Relaxed structures: TiMo3S6Se2

Sheets with different numbers of (001) layers were taken from layered TiMo3S6Se2, stacked as in the bulk. Indices refer to the conventional cell of the ordered crystal (Cm). Each sheet stands free in vacuum, and its atoms and in-plane lattice relaxed.

A sheet of TiMo3S6Se2 (Cm), 1 layer, relaxed in PBE+D3(BJ) (GPAW):
12
Lattice="6.4648 -0.0011 0 -3.2273 5.6016 0 0 0 16.2218" pbc="T T F"
S 1.618 0.925 6.548
S 4.845 0.935 6.467
S -0.003 3.738 6.501
S 3.244 3.737 6.548
Mo 6.428 0.02 8.042
Mo -1.59 2.788 8.036
Ti 1.608 2.806 8.028
Mo 0.028 5.587 8.036
S 4.847 0.934 9.592
S 0.002 3.735 9.565
Se 1.621 0.933 9.738
Se 3.238 3.73 9.738

A sheet of TiMo3S6Se2 (Cm), 2 layers, relaxed in PBE+D3(BJ) (GPAW):
24
Lattice="6.4568 0.0003 0 -3.2222 5.5953 0 0 0 22.1057" pbc="T T F"
S 4.835 0.938 6.447
S 1.617 0.921 6.514
S -0.008 3.737 6.467
S 3.244 3.734 6.514
Mo 6.422 0.02 8.018
Mo -1.588 2.783 8.019
Ti 1.597 2.809 7.99
Mo 0.031 5.583 8.019
S 0.004 3.73 9.542
S 4.842 0.934 9.57
Se 1.613 0.937 9.697
Se 3.228 3.73 9.697
S 3.25 1.854 12.405
S -1.585 4.649 12.408
S 0.026 1.85 12.46
S 1.645 4.65 12.46
Mo 1.656 0.898 13.941
Mo 4.841 0.934 13.947
Ti 0.012 3.726 13.946
Mo 3.283 3.712 13.941
S 3.25 1.854 15.491
S -1.586 4.649 15.486
Se 0.032 1.848 15.652
Se 1.649 4.646 15.652
